Relaxed structures: Ga5Al3Te3Se5

Shear strain was applied to Ga5Al3Te3Se5 between [11-20] and [1-100]. The strain is the decrease of the right angle between them, in hundredths of a radian. Indices refer to the conventional cell of the ordered crystal (P3m1). Only the atoms relaxed in the strained cells.

Ga5Al3Te3Se5 (P3m1), relaxed in rev-vdW-DF2 (VASP):
{"group": "P3m1", "cell": {"a": 3.907, "c": 32.943}, "sites": [["Al", "1a", 0, 0, 0.5391], ["Al", "1c", "2/3", "1/3", 0.7162], ["Al", "1c", "2/3", "1/3", 0.7944], ["Ga", "1a", 0, 0, 0.0346], ["Ga", "1a", 0, 0, 0.4633], ["Ga", "1a", 0, 0, 0.96], ["Ga", "1b", "1/3", "2/3", 0.2114], ["Ga", "1b", "1/3", "2/3", 0.2854], ["Se", "1a", 0, 0, 0.6826], ["Se", "1a", 0, 0, 0.8277], ["Se", "1b", "1/3", "2/3", 0.4285], ["Se", "1c", "2/3", "1/3", 0.0688], ["Se", "1c", "2/3", "1/3", 0.9257], ["Te", "1a", 0, 0, 0.1699], ["Te", "1a", 0, 0, 0.3269], ["Te", "1b", "1/3", "2/3", 0.5807]]}

Ga5Al3Te3Se5 (P3m1), +1.2% shear strain between [11-20] and [1-100], relaxed in r2SCAN+D3(BJ) (VASP):
16
Lattice="1.9579 3.3679 0 1.9176 -3.3446 0 0 0 -33.0328" pbc="T T T"
Ga 3.86 0.024 -31.721
Se 1.922 1.131 -30.618
Se 1.955 3.361 -27.319
Al 1.934 1.124 -26.249
Al 1.933 1.123 -23.685
Se 1.954 3.361 -22.605
Te 1.939 -1.117 -19.14
Al 1.956 3.358 -17.789
Ga 1.96 3.36 -15.308
Se 1.94 -1.115 -14.191
Te 0.014 0.014 -10.748
Ga 1.956 -1.092 -9.404
Ga 1.96 -1.092 -6.99
Te 0.018 0.014 -5.644
Se 1.923 1.132 -2.222
Ga 3.86 0.025 -1.124

Ga5Al3Te3Se5 (P3m1), +1.2% shear strain between [11-20] and [1-100], relaxed in rev-vdW-DF2 (VASP):
16
Lattice="1.9738 3.3953 0 1.9332 -3.3719 0 0 0 -32.936" pbc="T T T"
Ga 3.904 0.024 -31.617
Se 1.95 1.14 -30.488
Se 0.004 0 -27.26
Al 1.957 1.139 -26.163
Al 1.955 1.139 -23.588
Se 0.001 -0.001 -22.481
Te 1.956 -1.116 -19.127
Al 3.906 0.024 -17.756
Ga 0.001 0 -15.258
Se 1.955 -1.116 -14.114
Te 3.904 0.023 -10.768
Ga 1.954 -1.116 -9.401
Ga 1.955 -1.116 -6.963
Te 3.906 0.024 -5.594
Se 1.95 1.14 -2.266
Ga 3.904 0.023 -1.138

Ga5Al3Te3Se5 (P3m1), +2.4% shear strain between [11-20] and [1-100], relaxed in r2SCAN+D3(BJ) (VASP):
16
Lattice="1.978 3.3795 0 1.8975 -3.333 0 0 0 -33.0328" pbc="T T T"
Ga 3.866 0.032 -31.719
Se 1.928 1.128 -30.617
Se 1.981 3.373 -27.319
Al 1.939 1.136 -26.25
Al 1.937 1.137 -23.686
Se 1.978 3.374 -22.607
Te 1.946 -1.089 -19.141
Al 1.898 -3.326 -17.79
Ga 0.008 0.01 -15.31
Se 1.945 -1.086 -14.193
Te 1.897 -3.321 -10.747
Ga 1.944 -1.083 -9.404
Ga 1.944 -1.085 -6.99
Te 1.898 -3.323 -5.645
Se 1.928 1.128 -2.22
Ga 3.866 0.032 -1.122

Ga5Al3Te3Se5 (P3m1), +2.4% shear strain between [11-20] and [1-100], relaxed in rev-vdW-DF2 (VASP):
16
Lattice="1.9941 3.4071 0 1.9129 -3.3602 0 0 0 -32.936" pbc="T T T"
Ga 3.901 0.047 -31.616
Se 1.947 1.151 -30.488
Se 0.008 0 -27.26
Al 1.96 1.152 -26.163
Al 1.957 1.151 -23.588
Se 0.003 -0.001 -22.482
Te 1.96 -1.105 -19.127
Al 3.906 0.047 -17.756
Ga 0.004 0 -15.259
Se 1.957 -1.105 -14.114
Te 3.9 0.047 -10.768
Ga 1.953 -1.104 -9.401
Ga 1.955 -1.103 -6.963
Te 3.903 0.048 -5.594
Se 1.947 1.151 -2.265
Ga 3.902 0.047 -1.138

Ga5Al3Te3Se5 (P3m1), +3.6% shear strain between [11-20] and [1-100], relaxed in r2SCAN+D3(BJ) (VASP):
16
Lattice="1.9981 3.3911 0 1.8773 -3.3214 0 0 0 -33.0328" pbc="T T T"
Ga 3.854 0.062 -31.719
Se 1.916 1.147 -30.616
Se 0.01 -0.001 -27.319
Al 1.946 1.154 -26.249
Al 1.943 1.154 -23.685
Se 0.006 0 -22.607
Te 1.959 -1.08 -19.14
Al 0.011 0.005 -17.79
Ga 0.021 0.008 -15.309
Se 1.957 -1.077 -14.193
Te 3.864 0.073 -10.748
Ga 1.936 -1.08 -9.405
Ga 1.939 -1.085 -6.991
Te 3.868 0.069 -5.646
Se 1.916 1.147 -2.22
Ga 3.854 0.063 -1.122

Ga5Al3Te3Se5 (P3m1), +3.6% shear strain between [11-20] and [1-100], relaxed in rev-vdW-DF2 (VASP):
16
Lattice="2.0144 3.4188 0 1.8926 -3.3484 0 0 0 -32.936" pbc="T T T"
Ga 3.89 0.07 -31.615
Se 1.936 1.164 -30.486
Se 0.011 0 -27.26
Al 1.963 1.164 -26.163
Al 1.958 1.166 -23.588
Se 0.005 0.002 -22.481
Te 1.97 -1.092 -19.129
Al 0.006 0.001 -17.758
Ga 0.017 0.001 -15.26
Se 1.969 -1.093 -14.116
Te 3.895 0.068 -10.768
Ga 1.951 -1.096 -9.401
Ga 1.956 -1.096 -6.963
Te 3.901 0.068 -5.594
Se 1.936 1.164 -2.264
Ga 3.891 0.07 -1.136
